Relaxed structures: Mg3Cd4S6Se

In Mg3Cd4S6Se, one Cd atom in 8 (site 1 of 4) was replaced by Ga, In or Au. All runs used one cell of 28 atoms, in which the atoms and the lattice relaxed.

Mg3Cd4S6Se (Cm), relaxed in r2SCAN+rVV10:
{"group": "Cm", "cell": {"a": 13.581, "b": 4.105, "c": 12.274, "beta": 95.6}, "sites": [["Cd", "2a", 0.0032, 0, 0.9825], ["Cd", "2a", 0.0715, 0.5, 0.2957], ["Cd", "2a", 0.1443, 0, 0.579], ["Cd", "2a", 0.2792, 0, 0.1446], ["Mg", "2a", 0.2187, 0.5, 0.8558], ["Mg", "2a", 0.355, 0.5, 0.4331], ["Mg", "2a", 0.4272, 0, 0.7089], ["S", "2a", 0.03, 0, 0.4028], ["S", "2a", 0.1049, 0.5, 0.6887], ["S", "2a", 0.1859, 0, 0.9553], ["S", "2a", 0.2513, 0.5, 0.2589], ["S", "2a", 0.3233, 0, 0.5341], ["S", "2a", 0.3891, 0.5, 0.8062], ["Se", "2a", 0.4663, 0, 0.1045]]}

Mg3Cd4S6Se (started in Cm), relaxed in HSE06:
28
Lattice="6.8249 2.0622 0.0097 -0.0004 8.2503 -0.0003 -1.2236 4.1247 12.2701" pbc="T T T"
Cd 6.759 6.187 0.221
Cd 6.758 10.312 0.221
S 4.235 2.062 0.556
S 4.235 6.187 0.556
Mg 3.664 4.125 1.778
Mg 3.664 8.25 1.778
S 1.275 4.125 2.375
S 1.275 8.25 2.375
Mg 0.637 2.062 3.571
Mg 0.637 6.187 3.571
S 5.012 4.125 3.832
S 5.012 8.25 3.832
Cd 4.343 6.187 5.173
Cd 4.342 10.313 5.173
S 1.843 6.187 5.716
S 1.843 10.313 5.716
Mg 1.283 4.125 6.957
Mg 1.283 8.25 6.957
S 5.684 6.187 7.339
S 5.683 10.312 7.339
Cd 4.987 8.25 8.651
Cd 4.987 12.375 8.65
S 2.489 4.125 9.099
S 2.489 8.25 9.099
Cd 1.962 6.187 10.5
Cd 1.962 10.312 10.5
Se -0.635 6.187 10.99
Se -0.636 10.312 10.989

Mg3Cd4S6Se (Cm), relaxed in HSEsol:
{"group": "Cm", "cell": {"a": 13.525, "b": 4.09, "c": 12.206, "beta": 95.57}, "sites": [["Cd", "2a", 0.003, 0, 0.9838], ["Cd", "2a", 0.0715, 0.5, 0.2955], ["Cd", "2a", 0.1443, 0, 0.5786], ["Cd", "2a", 0.2792, 0, 0.1445], ["Mg", "2a", 0.2186, 0.5, 0.856], ["Mg", "2a", 0.3552, 0.5, 0.4326], ["Mg", "2a", 0.4277, 0, 0.7092], ["S", "2a", 0.0308, 0, 0.4022], ["S", "2a", 0.1056, 0.5, 0.6874], ["S", "2a", 0.1849, 0, 0.956], ["S", "2a", 0.2507, 0.5, 0.2578], ["S", "2a", 0.323, 0, 0.5342], ["S", "2a", 0.3899, 0.5, 0.8075], ["Se", "2a", 0.4658, 0, 0.1049]]}

Ga substituting for Cd (site 1 of 4) in Mg3Cd4S6Se (Cm), 1 in 8, relaxed in r2SCAN:
28
Lattice="6.8023 2.0613 -0.001 -0.0001 8.2455 -0.0067 -1.2356 4.1129 12.2572" pbc="T T T"
Ga 6.736 6.184 0.187
Cd 6.725 10.304 0.214
S 4.202 2.057 0.544
S 4.315 6.178 0.532
Mg 3.655 4.118 1.756
Mg 3.666 8.241 1.761
S 1.226 4.12 2.281
S 1.284 8.235 2.365
Mg 0.63 2.056 3.548
Mg 0.631 6.178 3.55
S 4.988 4.119 3.809
S 4.997 8.243 3.814
Cd 4.331 6.181 5.164
Cd 4.328 10.305 5.161
S 1.83 6.174 5.691
S 1.826 10.306 5.686
Mg 1.277 4.118 6.941
Mg 1.27 8.241 6.929
S 5.664 6.183 7.329
S 5.658 10.305 7.33
Cd 4.957 8.242 8.64
Cd 4.975 12.373 8.65
S 2.468 4.117 9.088
S 2.454 8.239 9.081
Cd 1.916 6.177 10.473
Cd 1.943 10.305 10.477
Se -0.695 6.24 11.05
Se -0.667 10.227 11.057

Ga substituting for Cd (site 1 of 4) in Mg3Cd4S6Se (Cm), 1 in 8, relaxed in PBEsol:
28
Lattice="6.7621 2.0527 0.0009 -0.0022 8.218 -0.0073 -1.2257 4.0985 12.1614" pbc="T T T"
Ga 6.707 6.162 0.154
Cd 6.686 10.269 0.204
S 4.189 2.05 0.532
S 4.319 6.156 0.52
Mg 3.63 4.105 1.736
Mg 3.643 8.212 1.743
S 1.194 4.107 2.231
S 1.265 8.207 2.338
Mg 0.613 2.049 3.516
Mg 0.616 6.156 3.521
S 4.938 4.106 3.798
S 4.949 8.214 3.805
Cd 4.304 6.16 5.135
Cd 4.297 10.27 5.126
S 1.825 6.15 5.649
S 1.818 10.273 5.641
Mg 1.271 4.103 6.901
Mg 1.263 8.213 6.879
S 5.618 6.16 7.288
S 5.611 10.269 7.28
Cd 4.927 8.215 8.571
Cd 4.944 12.326 8.582
S 2.465 4.1 9.042
S 2.449 8.209 9.028
Cd 1.917 6.156 10.391
Cd 1.946 10.265 10.398
Se -0.677 6.211 10.956
Se -0.647 10.2 10.964

Ga substituting for Cd (site 1 of 4) in Mg3Cd4S6Se (Cm), 1 in 8, relaxed in r2SCAN+rVV10:
28
Lattice="6.7746 2.0533 -0.0006 -0.0006 8.215 -0.0076 -1.2298 4.0964 12.2087" pbc="T T T"
Ga 6.709 6.159 0.188
Cd 6.695 10.266 0.215
S 4.181 2.048 0.539
S 4.301 6.154 0.527
Mg 3.639 4.103 1.745
Mg 3.65 8.209 1.75
S 1.22 4.104 2.271
S 1.279 8.204 2.357
Mg 0.628 2.048 3.535
Mg 0.629 6.155 3.537
S 4.967 4.103 3.79
S 4.976 8.213 3.795
Cd 4.314 6.158 5.143
Cd 4.311 10.267 5.141
S 1.824 6.15 5.671
S 1.819 10.267 5.664
Mg 1.274 4.102 6.915
Mg 1.266 8.21 6.901
S 5.642 6.16 7.301
S 5.635 10.267 7.302
Cd 4.937 8.21 8.606
Cd 4.957 12.328 8.617
S 2.443 8.208 9.045
S 2.459 4.1 9.053
Cd 1.907 6.153 10.429
Cd 1.936 10.266 10.435
Se -0.695 6.217 11.007
Se -0.665 10.185 11.015

Ga substituting for Cd (site 1 of 4) in Mg3Cd4S6Se (Cm), 1 in 8, relaxed in HSE06:
28
Lattice="6.8076 2.0676 -0.0001 0.0028 8.2609 -0.0007 -1.2361 4.129 12.2719" pbc="T T T"
Ga 6.747 6.195 0.183
Cd 6.734 10.326 0.228
S 4.206 2.067 0.548
S 4.336 6.198 0.534
Mg 3.659 4.132 1.759
Mg 3.673 8.263 1.771
S 1.22 4.134 2.275
S 1.288 8.254 2.376
Mg 0.628 2.063 3.552
Mg 0.632 6.195 3.561
S 4.988 4.131 3.815
S 5.001 8.263 3.826
Cd 4.337 6.196 5.173
Cd 4.334 10.329 5.171
S 1.834 6.19 5.701
S 1.83 10.332 5.696
Mg 1.272 8.261 6.94
Mg 1.276 4.131 6.953
S 5.666 6.198 7.342
S 5.663 10.327 7.343
Cd 4.965 8.261 8.653
Cd 4.98 12.396 8.661
S 2.47 4.133 9.103
S 2.46 8.263 9.096
Cd 1.921 6.197 10.487
Cd 1.944 10.331 10.491
Se -0.692 6.258 11.07
Se -0.669 10.254 11.08

In substituting for Cd (site 1 of 4) in Mg3Cd4S6Se (Cm), 1 in 8, relaxed in r2SCAN:
28
Lattice="6.8476 2.0631 0.0132 -0.0021 8.2591 -0.0102 -1.2178 4.1148 12.3277" pbc="T T T"
In 6.782 6.215 0.225
Cd 6.759 10.327 0.254
S 4.162 6.178 0.549
S 4.23 2.057 0.56
Mg 3.687 4.106 1.816
Mg 3.65 8.26 1.785
S 1.266 8.253 2.397
S 1.318 4.111 2.481
Mg 0.653 2.038 3.646
Mg 0.641 6.198 3.619
S 5.03 8.256 3.819
S 5.049 4.114 3.855
Cd 4.357 6.194 5.168
Cd 4.369 10.309 5.195
S 1.865 6.197 5.75
S 1.874 10.3 5.766
Mg 1.305 4.126 6.979
Mg 1.303 8.245 7.009
S 5.721 6.201 7.317
S 5.719 10.308 7.362
Cd 5.01 12.404 8.62
Cd 5.008 8.237 8.662
S 2.519 4.121 9.118
S 2.51 8.241 9.15
Cd 1.993 6.168 10.54
Cd 1.963 10.327 10.507
Se -0.63 6.147 11.021
Se -0.652 10.368 10.985

In substituting for Cd (site 1 of 4) in Mg3Cd4S6Se (Cm), 1 in 8, relaxed in PBEsol:
28
Lattice="6.8076 2.055 0.0154 -0.0038 8.2327 -0.0079 -1.2086 4.1052 12.229" pbc="T T T"
In 6.753 6.182 0.184
Cd 6.716 10.29 0.252
S 4.214 2.053 0.546
S 4.17 6.162 0.542
Mg 3.66 4.095 1.797
Mg 3.627 8.238 1.77
S 1.279 4.104 2.424
S 1.246 8.23 2.372
Mg 0.634 2.037 3.613
Mg 0.623 6.182 3.591
S 4.996 4.103 3.845
S 4.982 8.233 3.813
Cd 4.328 6.176 5.138
Cd 4.337 10.278 5.165
S 1.86 6.176 5.707
S 1.865 10.273 5.722
Mg 1.299 4.114 6.937
Mg 1.295 8.221 6.96
S 5.676 6.179 7.272
S 5.673 10.276 7.314
Cd 4.978 8.212 8.591
Cd 4.987 12.362 8.56
S 2.523 4.107 9.067
S 2.506 8.218 9.097
Cd 1.97 10.294 10.429
Cd 1.994 6.149 10.453
Se -0.611 6.111 10.922
Se -0.627 10.344 10.902

In substituting for Cd (site 1 of 4) in Mg3Cd4S6Se (Cm), 1 in 8, relaxed in r2SCAN+rVV10:
28
Lattice="6.8205 2.0543 0.015 -0.0027 8.2259 -0.0108 -1.2099 4.0973 12.279" pbc="T T T"
In 6.754 6.19 0.232
Cd 6.732 10.284 0.256
S 4.143 6.152 0.543
S 4.212 2.048 0.555
Mg 3.674 4.089 1.807
Mg 3.635 8.227 1.774
S 1.262 8.22 2.388
S 1.317 4.094 2.475
Mg 0.653 2.028 3.636
Mg 0.64 6.174 3.607
S 5.032 4.097 3.838
S 5.011 8.223 3.799
Cd 4.34 6.169 5.145
Cd 4.353 10.267 5.174
S 1.86 6.172 5.731
S 1.869 10.258 5.748
Mg 1.302 4.109 6.952
Mg 1.3 8.21 6.985
S 5.7 6.176 7.287
S 5.698 10.265 7.333
Cd 4.99 8.203 8.631
Cd 4.991 12.355 8.585
S 2.51 4.104 9.082
S 2.502 8.207 9.117
Cd 1.988 6.142 10.499
Cd 1.956 10.285 10.464
Se -0.651 10.322 10.94
Se -0.626 6.123 10.978

In substituting for Cd (site 1 of 4) in Mg3Cd4S6Se (Cm), 1 in 8, relaxed in HSE06:
28
Lattice="6.8537 2.071 0.0135 0.0023 8.2766 -0.0019 -1.2198 4.1352 12.3373" pbc="T T T"
In 6.792 6.214 0.213
Cd 6.766 10.348 0.268
S 4.233 2.07 0.563
S 4.192 6.203 0.556
Mg 3.688 4.125 1.818
Mg 3.66 8.288 1.797
S 1.272 8.278 2.408
S 1.304 4.131 2.459
Mg 0.65 2.053 3.642
Mg 0.642 6.219 3.627
S 5.035 8.282 3.835
S 5.048 4.132 3.859
Cd 4.366 6.213 5.178
Cd 4.376 10.34 5.206
S 1.869 6.216 5.756
S 1.876 10.335 5.771
Mg 1.304 4.142 6.988
Mg 1.304 8.271 7.014
S 5.725 6.217 7.332
S 5.725 10.337 7.375
Cd 5.022 12.432 8.642
Cd 5.014 8.261 8.67
S 2.524 4.142 9.129
S 2.514 8.274 9.16
Cd 1.997 6.194 10.547
Cd 1.967 10.36 10.522
Se -0.629 6.162 11.035
Se -0.649 10.39 11.02

Au substituting for Cd (site 1 of 4) in Mg3Cd4S6Se (Cm), 1 in 8, spin-polarized, relaxed in r2SCAN:
28
Lattice="6.8323 2.0711 0.0354 0.0242 8.2055 -0.064 -1.1366 4.0048 12.1491" pbc="T T T"
Cd 0.012 8.146 0.08
S 4.226 6.112 0.368
S 4.29 2.014 0.521
Au 6.547 6.007 0.763
Mg 3.824 4.087 1.697
Mg 3.756 8.165 1.672
S 1.366 8.153 2.246
S 1.451 4.025 2.322
Mg 0.712 6.112 3.434
Mg 0.707 1.992 3.503
S 5.097 8.164 3.73
S 5.093 4.086 3.799
Cd 4.418 6.147 5.144
Cd 4.417 10.231 5.07
S 1.902 6.115 5.584
S 1.916 10.22 5.592
Mg 1.333 8.164 6.818
Mg 1.327 4.09 6.859
S 5.745 10.264 7.241
S 5.745 6.173 7.319
Cd 5.061 8.254 8.622
Cd 5.074 12.327 8.602
S 2.552 8.148 8.94
S 2.515 4.125 8.996
Cd 1.928 10.244 10.225
Cd 1.984 6.169 10.426
Se -0.585 10.007 10.885
Se -0.629 6.195 11.005

Au substituting for Cd (site 1 of 4) in Mg3Cd4S6Se (Cm), 1 in 8, spin-polarized, relaxed in PBEsol:
28
Lattice="6.7831 2.0365 0.0588 -0.0052 8.1629 -0.0035 -1.1286 4.0771 12.0783" pbc="T T T"
Cd -0.013 8.152 0.129
S 4.209 6.134 0.41
S 4.272 2.023 0.517
Au 6.545 6.122 0.721
Mg 3.818 4.094 1.703
Mg 3.71 8.148 1.734
S 1.442 4.085 2.307
S 1.318 8.157 2.274
Mg 0.701 2.042 3.46
Mg 0.674 6.117 3.453
S 5.051 4.092 3.815
S 5.021 8.144 3.805
Cd 4.36 10.201 5.116
Cd 4.36 6.117 5.163
S 1.869 6.113 5.599
S 1.881 10.205 5.608
Mg 1.295 4.081 6.844
Mg 1.302 8.156 6.83
S 5.664 6.111 7.329
S 5.667 10.207 7.276
Cd 5.029 8.18 8.63
Cd 4.974 12.222 8.632
S 2.53 8.13 8.944
S 2.48 4.099 8.984
Cd 1.913 10.173 10.252
Cd 1.949 6.14 10.379
Se -0.614 6.267 10.929
Se -0.622 10.042 10.906

Au substituting for Cd (site 1 of 4) in Mg3Cd4S6Se (Cm), 1 in 8, spin-polarized, relaxed in r2SCAN+rVV10:
28
Lattice="6.8048 2.0632 0.0403 0.0243 8.1735 -0.0653 -1.1222 3.9867 12.0874" pbc="T T T"
Cd 0.022 8.108 0.067
S 4.204 6.089 0.356
S 4.28 2.004 0.519
Au 6.518 5.991 0.771
Mg 3.819 4.074 1.685
Mg 3.745 8.13 1.66
S 1.365 8.12 2.229
S 1.455 4.008 2.312
Mg 0.714 6.087 3.413
Mg 0.708 1.983 3.485
S 5.082 8.128 3.712
S 5.077 4.072 3.782
Cd 4.402 10.19 5.043
Cd 4.406 6.123 5.128
S 1.898 6.09 5.556
S 1.913 10.179 5.565
Mg 1.325 4.073 6.825
Mg 1.33 8.131 6.783
S 5.725 10.227 7.207
S 5.726 6.149 7.296
Cd 5.05 8.227 8.59
Cd 5.055 12.278 8.57
S 2.549 8.113 8.893
S 2.505 4.112 8.955
Cd 1.92 10.203 10.165
Cd 1.982 6.149 10.38
Se -0.58 9.937 10.839
Se -0.618 6.174 10.955

Au substituting for Cd (site 1 of 4) in Mg3Cd4S6Se (Cm), 1 in 8, spin-polarized, relaxed in HSE06:
28
Lattice="6.8429 2.0829 0.0388 0.0305 8.2317 -0.0747 -1.124 4.0007 12.1315" pbc="T T T"
Cd 6.855 10.241 0.112
S 4.246 6.119 0.369
S 4.292 2.018 0.529
Au 6.573 6.011 0.729
Mg 3.825 4.095 1.7
Mg 3.768 8.185 1.665
S 1.375 8.168 2.237
S 1.446 4.023 2.309
Mg 0.722 6.122 3.425
Mg 0.713 1.988 3.501
S 5.114 8.187 3.723
S 5.106 4.095 3.797
Cd 4.437 6.165 5.131
Cd 4.438 10.262 5.055
S 1.919 6.129 5.573
S 1.935 10.247 5.577
Mg 1.345 8.186 6.804
Mg 1.339 4.1 6.851
S 5.766 10.299 7.228
S 5.764 6.198 7.309
Cd 5.068 8.285 8.594
Cd 5.102 12.374 8.583
S 2.564 8.173 8.931
S 2.532 4.137 8.99
Cd 1.947 10.281 10.21
Cd 2.01 6.188 10.413
Se -0.561 10.033 10.85
Se -0.621 6.189 10.987

Au substituting for Cd (site 1 of 4) in Mg3Cd4S6Se (Cm), 1 in 8, spin-polarized, relaxed in HSEsol:
28
Lattice="6.7803 2.0647 0.05 0.0284 8.1656 -0.0711 -1.0952 3.9729 11.9891" pbc="T T T"
Cd 0.02 8.093 0.058
S 4.217 6.075 0.351
S 4.269 2.005 0.521
Au 6.526 5.981 0.71
Mg 3.741 8.119 1.646
Mg 3.811 4.071 1.682
S 1.361 8.105 2.2
S 1.443 3.993 2.27
Mg 0.717 6.072 3.379
Mg 0.711 1.976 3.455
S 5.065 8.12 3.701
S 5.061 4.066 3.777
Cd 4.402 10.18 5.009
Cd 4.401 6.117 5.094
S 1.91 6.08 5.512
S 1.928 10.166 5.519
Mg 1.338 8.12 6.733
Mg 1.332 4.067 6.78
S 5.708 10.216 7.163
S 5.708 6.145 7.251
Cd 5.034 8.219 8.517
Cd 5.056 12.269 8.503
S 2.555 8.107 8.842
S 2.518 4.106 8.904
Cd 1.937 10.196 10.094
Cd 2.004 6.141 10.302
Se -0.547 9.935 10.736
Se -0.593 6.145 10.861
